Crystal record: CsYSTe (R3m)

CsYSTe was built from CsLaSTe (R3m) by replacing La by Y.

Structure relaxed by r2SCAN in our DFT code. Also run on that structure: the hybrid HSE06 (VASP). Relaxed separately: PBEsol (our DFT code) and the machine-learned potential PET-OMat-S.

Computing times, on virtual CPUs of a shared AMD EPYC server
Method | k-points | One run
r2SCAN (our DFT code) | 7×7×7 | 51 s on 1 CPU
PBEsol (our DFT code) | 7×7×7 | 24 s on 1 CPU
rSCAN (GPAW) | 7×7×7 | not given
TM (VASP) | 7×7×7 | not given
HSE06 (VASP) | 4×4×4 | not given
r2SCANh (VASP) | 4×4×4 | not given
PET-OMat-S | n/a | under 1 s on 1 CPU
One run is the wall time to compute the 4-atom cell from scratch, at fixed geometry with those k-points, plus any analysis of its bands, orbitals and charges, which differs between methods.

Spin-orbit coupling is left out of the properties listed below, though the crystal holds Te. The formation energy's elemental references include the S8 molecule.

The crystal is trigonal (R3m). Its primitive cell in POSCAR format:
CsYSTe
1.0
4.2933 0 0
-2.1466 -3.7181 0
0 2.4787 -8.5328
S Te Cs Y
1 1 1 1
Direct
0.768 0.5361 0.3041
0.2253 0.4507 0.676
0.0015 0.003 0.0046
0.4875 0.975 0.4625

Cs has 3 S at 3.56 and 3 Te at 3.74 Å; Y has 3 S at 2.82 and 3 Te at 3.08 Å.

Property | r2SCAN | HSE06 | PBEsol | PET-OMat-S
Band gap (eV) | 1.56 | 1.96 | 1.02 | n/a
Formation energy (eV/atom) | −1.889 | n/a | −1.632 | −1.606
Volume per atom (Å³) | 34.05 | n/a | 32.47 | 34.35
Mean static permittivity | 12.2 | n/a | 13.7 | n/a
Bulk modulus (GPa) | n/a | n/a | 37 | 33
Harmonic-mean electron mass (m_e) | 0.492 | n/a | 0.456 | n/a
Harmonic-mean hole mass (m_e) | 0.46 | n/a | 0.39 | n/a
Long-wavelength refractive index | 2.32 | n/a | 2.53 | n/a
Shear modulus (GPa) | n/a | n/a | 22 | 20

In r2SCAN the gap is indirect; the valence edge is mainly Te p; the conduction edge is mainly Y d.

At 0 K, r2SCAN finds no imaginary vibration at the zone centre.